Relaxed structures: LaZn2InAs

In LaZn2InAs, every In atom was replaced by Al, Ga or Sn. Each began in the structure of LaZn2InAs, and the atoms and the lattice relaxed within its symmetry.

LaZn2AlAs (P4/nmm), held on the lattice of LaZn2InAs, relaxed in PBE (Quantum ESPRESSO):
{"group": "P4/nmm", "origin": 2, "cell": {"a": 4.707, "c": 10.086}, "sites": [["Al", "2c", 0.25, 0.25, 0.8733], ["As", "2b", 0.25, 0.75, 0.5], ["La", "2c", 0.25, 0.25, 0.2586], ["Zn", "2a", 0.25, 0.75, 0], ["Zn", "2c", 0.25, 0.25, 0.6228]]}
